Relaxed structures: VWO5

In VWO5, every V atom was replaced by Zr, Sn or Hf. Each began in the structure of VWO5, and the atoms and the lattice relaxed within its symmetry.

VWO5 (I4mm), unstable to distortion according to a learned potential, relaxed in revPBE (SIESTA):
{"group": "I4mm", "cell": {"a": 5.157, "c": 9.0}, "sites": [["O", "2a", 0, 0, 0.9978], ["O", "8c", 0.2481, 0.2481, 0.7512], ["V", "2a", 0, 0, 0.796], ["W", "2a", 0, 0, 0.2013]]}

ZrWO5 (I4mm), unstable to distortion according to a learned potential, relaxed in r2SCAN (VASP):
{"group": "I4mm", "cell": {"a": 5.318, "c": 9.704}, "sites": [["O", "2a", 0, 0, 0.0103], ["O", "8c", 0.2394, 0.2394, 0.2476], ["W", "2a", 0, 0, 0.1973], ["Zr", "2a", 0, 0, 0.802]]}

ZrWO5 (I4mm), unstable to distortion according to a learned potential, relaxed in revPBE (SIESTA):
{"group": "I4mm", "cell": {"a": 5.374, "c": 9.774}, "sites": [["O", "2a", 0, 0, 0.0107], ["O", "8c", 0.2395, 0.2395, 0.2475], ["W", "2a", 0, 0, 0.1978], ["Zr", "2a", 0, 0, 0.8016]]}

SnWO5 (I4mm), unstable to distortion according to a learned potential, relaxed in revPBE (SIESTA):
{"group": "I4mm", "cell": {"a": 5.397, "c": 9.456}, "sites": [["O", "2a", 0, 0, 0.0108], ["O", "8c", 0.2393, 0.2393, 0.2485], ["Sn", "2a", 0, 0, 0.7928], ["W", "2a", 0, 0, 0.2023]]}

HfWO5 (I4mm), unstable to distortion according to a learned potential, relaxed in revPBE (SIESTA):
{"group": "I4mm", "cell": {"a": 5.357, "c": 9.696}, "sites": [["Hf", "2a", 0, 0, 0.8018], ["O", "2a", 0, 0, 0.0093], ["O", "8c", 0.2402, 0.2402, 0.2476], ["W", "2a", 0, 0, 0.1984]]}

SnWO5 (I4mm), held on the lattice of VWO5, relaxed in r2SCAN (VASP):
{"group": "I4mm", "cell": {"a": 5.095, "c": 8.926}, "sites": [["O", "2a", 0, 0, 0.0027], ["O", "8c", 0.2417, 0.2417, 0.2525], ["Sn", "2a", 0, 0, 0.7879], ["W", "2a", 0, 0, 0.1992]]}

SnWO5 (I4mm), held on the lattice of VWO5, relaxed in PBEsol (VASP):
{"group": "I4mm", "cell": {"a": 5.087, "c": 8.924}, "sites": [["O", "2a", 0, 0, 0.003], ["O", "8c", 0.2418, 0.2418, 0.2523], ["Sn", "2a", 0, 0, 0.7883], ["W", "2a", 0, 0, 0.1994]]}

SnWO5 (I4mm), held on the lattice of VWO5, relaxed in revPBE (SIESTA):
{"group": "I4mm", "cell": {"a": 5.157, "c": 9.0}, "sites": [["O", "2a", 0, 0, 0.0038], ["O", "8c", 0.2402, 0.2402, 0.2526], ["Sn", "2a", 0, 0, 0.7861], ["W", "2a", 0, 0, 0.1996]]}
